Relaxed structures: Bi2WO6

A uniaxial stress strained Bi2WO6 along [001]. Positive strain is tensile. The atoms and the rest of the lattice relaxed, so that the only stress is the imposed one.

Bi2WO6 (Cmce), relaxed in r2SCAN (GPAW):
{"group": "Cmce", "cell": {"a": 5.378, "b": 16.796, "c": 5.378}, "sites": [["Bi", "8f", 0, 0.1731, 0.5252], ["O", "8e", 0.25, 0.018, 0.25], ["O", "8e", 0.25, 0.249, 0.75], ["O", "8f", 0, 0.1095, 0.9248], ["W", "4a", 0, 0, 0]]}

Bi2WO6 (Cmce), -1% uniaxial strain along [001], relaxed in PBEsol (VASP):
{"group": "Cmce", "cell": {"a": 5.391, "b": 16.728, "c": 5.342}, "sites": [["Bi", "8f", 0, 0.1728, 0.5216], ["O", "8e", 0.25, 0.0189, 0.25], ["O", "8e", 0.25, 0.2496, 0.25], ["O", "8f", 0, 0.1104, 0.9232], ["W", "4a", 0, 0, 0]]}

Bi2WO6 (Cmce), +1% uniaxial strain along [001], relaxed in PBEsol (VASP):
{"group": "Cmce", "cell": {"a": 5.348, "b": 16.589, "c": 5.45}, "sites": [["Bi", "8f", 0, 0.1729, 0.4757], ["O", "8e", 0.25, 0.0184, 0.75], ["O", "8e", 0.25, 0.2483, 0.75], ["O", "8f", 0, 0.1112, 0.0753], ["W", "4a", 0, 0, 0]]}

Bi2WO6 (Cmce), +2% uniaxial strain along [001], relaxed in PBEsol (VASP):
{"group": "Cmce", "cell": {"a": 5.327, "b": 16.523, "c": 5.504}, "sites": [["Bi", "8f", 0, 0.173, 0.4745], ["O", "8e", 0.25, 0.0183, 0.75], ["O", "8e", 0.25, 0.2477, 0.75], ["O", "8f", 0, 0.1116, 0.0749], ["W", "4a", 0, 0, 0]]}

Bi2WO6 (Cmce), +2% uniaxial strain along [001], relaxed in r2SCAN (GPAW):
{"group": "Cmce", "cell": {"a": 5.339, "b": 16.653, "c": 5.486}, "sites": [["Bi", "8f", 0, 0.1732, 0.4725], ["O", "8e", 0.25, 0.0175, 0.75], ["O", "8e", 0.25, 0.2497, 0.75], ["O", "8f", 0, 0.1104, 0.073], ["W", "4a", 0, 0, 0]]}

Bi2WO6 (Cmce), +2% uniaxial strain along [001], other dimensions held, relaxed in PBEsol (VASP):
{"group": "Cmce", "cell": {"a": 5.369, "b": 16.656, "c": 5.504}, "sites": [["Bi", "8f", 0, 0.1734, 0.4724], ["O", "8e", 0.25, 0.0181, 0.75], ["O", "8e", 0.25, 0.2482, 0.75], ["O", "8f", 0, 0.1107, 0.0763], ["W", "4a", 0, 0, 0]]}
